Relaxed structures: SnGe2Si4

One point defect at a time was put into SnGe2Si4: Si vacancy (site 2 of 8); Si vacancy (site 5 of 8). The perfect cell has 42 atoms. Its lattice was held, and the atoms relaxed.

SnGe2Si4 (R3m), relaxed in r2SCAN:
{"group": "R3m", "cell": {"a": 4.007, "c": 68.835}, "sites": [["Ge", "3a", 0, 0, 0.0339], ["Ge", "3a", 0, 0, 0.1782], ["Ge", "3a", 0, 0, 0.2139], ["Ge", "3a", 0, 0, 0.4995], ["Si", "3a", 0, 0, 0.3218], ["Si", "3a", 0, 0, 0.356], ["Si", "3a", 0, 0, 0.4646], ["Si", "3a", 0, 0, 0.6446], ["Si", "3a", 0, 0, 0.7533], ["Si", "3a", 0, 0, 0.7874], ["Si", "3a", 0, 0, 0.8918], ["Si", "3a", 0, 0, 0.9257], ["Sn", "3a", 0, 0, 0.0722], ["Sn", "3a", 0, 0, 0.6068]]}

SnGe2Si4 (started in R3m), relaxed in PBEsol (doubtful: it relaxed to a cell whose proportions differ from the given one's by over 8%):
{"group": "Cm", "cell": {"a": 6.927, "b": 3.999, "c": 23.008, "beta": 95.76}, "sites": [["Ge", "2a", 0.0339, 0, 0.1014], ["Ge", "2a", 0.1782, 0, 0.5347], ["Ge", "2a", 0.2139, 0, 0.642], ["Ge", "2a", 0.4995, 0, 0.4985], ["Si", "2a", 0.1446, 0.5, 0.934], ["Si", "2a", 0.2532, 0.5, 0.2599], ["Si", "2a", 0.2874, 0.5, 0.3622], ["Si", "2a", 0.3217, 0, 0.9654], ["Si", "2a", 0.356, 0, 0.0681], ["Si", "2a", 0.3918, 0.5, 0.6754], ["Si", "2a", 0.4259, 0.5, 0.7774], ["Si", "2a", 0.4646, 0, 0.3936], ["Sn", "2a", 0.0722, 0, 0.2166], ["Sn", "2a", 0.107, 0.5, 0.8209]]}

A neutral Si vacancy (site 2 of 8) in SnGe2Si4 (R3m), 42-atom cell, relaxed in r2SCAN:
41
Lattice="-6.0104 3.4701 0 6.0104 3.4701 0 -2.0035 -1.1567 -22.945" pbc="T T T"
Si 0.009 0.005 -22.214
Si -1.982 3.468 -22.201
Si 2.013 3.49 -22.201
Si -1.991 1.16 -21.464
Si 2.016 1.164 -21.488
Si 0.009 4.636 -21.464
Sn 2.004 1.157 -18.868
Sn -2.003 1.154 -18.849
Sn -0.002 4.629 -18.849
Si -4.008 2.316 -17.825
Si 0.002 2.311 -17.825
Si 4.001 2.31 -17.819
Si -4.019 2.309 -15.475
Si -0.01 2.305 -15.475
Si 3.992 2.305 -15.471
Ge -0.016 -0.009 -14.69
Ge -2.014 3.459 -14.687
Ge 1.988 3.466 -14.687
Ge -0.026 -0.015 -12.216
Ge -2.021 3.451 -12.213
Ge 1.978 3.465 -12.213
Ge -2.027 1.13 -11.361
Ge 1.987 1.147 -11.407
Ge -0.035 4.62 -11.361
Si 1.977 1.141 -8.996
Si -2.048 1.102 -8.928
Si -0.07 4.615 -8.928
Si -4.052 2.308 -8.253
Si -0.027 2.277 -8.253
Si 3.926 2.267 -8.149
Si 0.083 2.268 -5.901
Si -4.005 2.408 -5.901
Sn 2.423 3.384 -5.151
Sn -1.868 3.876 -5.151
Sn -0.364 -0.21 -5.019
Ge 0.012 0.007 -2.364
Ge -1.97 3.503 -2.437
Ge 2.049 3.482 -2.437
Si -1.984 1.179 -1.626
Si 2.039 1.177 -1.646
Si 0.029 4.632 -1.626

A neutral Si vacancy (site 2 of 8) in SnGe2Si4 (R3m), 42-atom cell, relaxed in PBEsol (doubtful: it relaxed to a cell whose proportions differ from the given one's by over 8%):
41
Lattice="-5.9992 3.4636 0 5.9992 3.4636 0 -1.9997 -1.1545 -22.8919" pbc="T T T"
Si 0.009 0.005 -22.18
Si -1.977 3.461 -22.172
Si 2.009 3.485 -22.172
Si 2.014 1.163 -21.463
Si -1.987 1.157 -21.435
Si 0.009 4.628 -21.435
Sn -1.997 1.152 -18.823
Sn 2.003 1.157 -18.846
Sn -0.001 4.621 -18.823
Si -3.999 2.314 -17.787
Si 0.005 2.307 -17.787
Si 3.994 2.306 -17.777
Si -4.011 2.306 -15.437
Si -0.009 2.301 -15.437
Si 3.985 2.301 -15.428
Ge -0.015 -0.008 -14.647
Ge -2.01 3.451 -14.643
Ge 1.984 3.461 -14.643
Ge -0.024 -0.014 -12.17
Ge -2.017 3.44 -12.166
Ge 1.971 3.46 -12.166
Ge 1.987 1.147 -11.352
Ge -2.023 1.122 -11.305
Ge -0.04 4.614 -11.305
Si -2.052 1.089 -8.872
Si 1.973 1.139 -8.939
Si -0.083 4.606 -8.872
Si -4.051 2.297 -8.217
Si -0.037 2.27 -8.217
Si 3.911 2.258 -8.035
Si 0.07 2.278 -5.868
Si -3.991 2.385 -5.868
Sn 2.444 3.333 -5.178
Sn -1.89 3.914 -5.178
Sn -0.353 -0.204 -5.034
Ge -1.965 3.5 -2.464
Ge 2.049 3.476 -2.464
Ge 0.019 0.011 -2.38
Si 2.042 1.179 -1.662
Si -1.978 1.179 -1.65
Si 0.032 4.624 -1.65
